Relaxed structures: Mo2S3Se

The amount of P in Mo2S3Se was varied, by putting it in place of one S atom (site 1 of 3) in cells of 24 and 12 atoms. In each cell the atoms and the lattice relaxed.

P substituting for S (site 1 of 3) in Mo2S3Se (P3m1), 8.33% P, relaxed in PBE+D3(BJ) (VASP):
{"group": "P3m1", "cell": {"a": 6.384, "c": 11.988}, "sites": [["Mo", "1a", 0, 0, 0.7556], ["Mo", "1b", "1/3", "2/3", 0.2508], ["Mo", "3d", 0.3336, 0.1668, 0.25], ["Mo", "3d", 0.5001, 0.0003, 0.7549], ["P", "1a", 0, 0, 0.3801], ["S", "1a", 0, 0, 0.1215], ["S", "1b", "1/3", "2/3", 0.8827], ["S", "3d", 0.0031, 0.5016, 0.1211], ["S", "3d", 0.3339, 0.167, 0.8831], ["S", "3d", 0.5004, 0.0008, 0.3782], ["Se", "1b", "1/3", "2/3", 0.6121], ["Se", "3d", 0.3313, 0.1657, 0.6117]]}

P substituting for S (site 1 of 3) in Mo2S3Se (P3m1), 16.7% P, spin-polarized, relaxed in PBE+D3(BJ) (VASP):
12
Lattice="1.5932 -2.7595 0 -3.1864 0 0 0 0 -23.9996" pbc="T T T"
S -1.593 -0.92 -22.698
Mo 0 -1.84 -21.167
Se -1.593 -0.92 -19.443
S 0 -1.84 -16.486
Mo -1.593 -0.92 -14.935
S 0 -1.84 -13.382
S -1.593 -0.92 -10.526
Mo 0 -1.84 -8.994
Se -1.593 -0.92 -7.263
P 0 -1.84 -4.603
Mo -1.593 -0.92 -3.023
S 0 -1.84 -1.477
